Relaxed structures: PtPdSi

One point defect at a time was put into PtPdSi: Pd vacancy (11-fold site); Pt vacancy (4-fold site). The perfect cell has 27 atoms. Its lattice was held, and the atoms relaxed.

PtPdSi (Cm), relaxed in PBEsol (VASP):
{"group": "Cm", "cell": {"a": 6.471, "b": 11.203, "c": 3.498, "beta": 90.0}, "sites": [["Pd", "2a", 0.1143, 0.5, 0.4994], ["Pd", "4b", 0.3644, 0.3682, 0.9994], ["Pt", "2a", 0.2751, 0, 0.0001], ["Pt", "4b", 0.1881, 0.1981, 0.4999], ["Si", "2a", 0.0056, 0, 0.4999], ["Si", "4b", 0.5, 0.1696, 0.001]]}

A neutral Pd vacancy (11-fold site) in PtPdSi (Cm), 27-atom cell, relaxed in PBEsol (VASP):
26
Lattice="-3.498 -5.6014 -3.2357 3.498 -5.6014 3.2357 -3.498 0 6.4713" pbc="T T T"
Pd 0.115 -9.765 0.915
Pd 0.115 -1.438 0.915
Pt -3.448 -5.601 1.404
Pt 0.022 -5.601 1.483
Pt -1.729 -7.793 1.931
Pt -1.729 -3.41 1.931
Pt 1.772 -7.868 2.145
Pt 1.772 -3.335 2.145
Si -5.235 -5.601 3.112
Si -0.027 -9.272 3.236
Si -1.782 -5.601 3.185
Si -0.027 -1.931 3.236
Si 1.783 -5.601 3.263
Pd -3.573 -7.062 4.103
Pd -0.034 -7.049 4.141
Pd -0.034 -4.153 4.141
Pd -3.573 -4.141 4.103
Pt -1.776 -9.001 5.18
Pt -1.776 -2.202 5.18
Pd -1.846 -5.601 5.725
Pd 1.79 -5.601 5.738
Si -3.421 -7.516 6.497
Si -0.058 -7.521 6.475
Si -3.421 -3.687 6.497
Si -0.058 -3.682 6.475
Pt -0.056 -5.601 7.894

A neutral Pt vacancy (4-fold site) in PtPdSi (Cm), 27-atom cell, relaxed in PBEsol (VASP):
26
Lattice="-3.498 -5.6014 -3.2357 3.498 -5.6014 3.2357 -3.498 0 6.4713" pbc="T T T"
Pd -1.902 -5.601 -0.643
Si -3.354 -7.461 0.039
Si -3.354 -3.742 0.039
Si -0.107 -7.466 0.061
Si -0.107 -3.737 0.061
Pd 0.074 -9.681 0.83
Pd 0.074 -1.522 0.83
Pt -0.091 -5.601 1.536
Pt -1.879 -7.733 2.009
Pt 1.738 -7.745 1.989
Pt -1.879 -3.469 2.009
Pt 1.738 -3.457 1.989
Si -5.175 -5.601 3.074
Si -1.836 -5.601 3.262
Si 1.8 -5.601 3.263
Pd -3.579 -7.073 4.157
Pd 0.025 -7.029 4.158
Pd 0.025 -4.174 4.158
Pd -3.579 -4.13 4.157
Pt -1.599 -9.162 4.972
Pt -1.599 -2.04 4.972
Pd -1.81 -5.601 5.782
Pd 2.043 -5.601 5.869
Si -0.09 -7.523 6.482
Si -0.09 -3.68 6.482
Pt 0.024 -5.601 7.903
